Crystal record: Cd3In (Immm)

The starting structure is that of Cd (P6_3/mmc), with 1/4 of the Cd replaced by In in one ordered arrangement.

How was it computed?
PBEsol: plane-wave DFT (GPAW), gave the structure
PET-OMAD-S: machine-learned potential, relaxed for itself

Computing times, on virtual CPUs of a shared server
Method | k-points | One run
PBEsol (GPAW) | 14×14×14 | 4.8 min on 8 CPUs
PET-OMAD-S | n/a | under 1 s on 1 CPU
One run is the wall time to compute the 4-atom cell from scratch, at fixed geometry with those k-points, plus any analysis of its bands, orbitals and charges, which differs between methods.

The density of states is a broadened average over interpolated bands, and can be 20% or more from the value at the Fermi level itself. The Fermi velocity is from interpolated bands, which at times puts it 10 to 20% too low.

Where are the atoms?
The crystal is orthorhombic, Immm (No. 71), with a = 2.909 Å, b = 5.526 Å, c = 11.086 Å. Its sites are Cd 2a (0, 0, 0), 4j (1/2, 0, 0.2408); In 2c (0, 0, 1/2).

What does the calculation predict?
Property | PBEsol | PET-OMAD-S
Formation energy (eV/atom) | 0.042 | 0.031
Volume per atom (Å³) | 22.28 | 22.59
Density of states at E_F (states/eV per atom) | 0.31 | n/a
Mean Fermi velocity (10⁵ m/s) | 12.6 | n/a

It has no band gap in PBEsol.

What is known of its stability?
At 0 K, PET-OMAD-S finds almost no stiffness against one strain. In PBEsol it is unstable against its elements.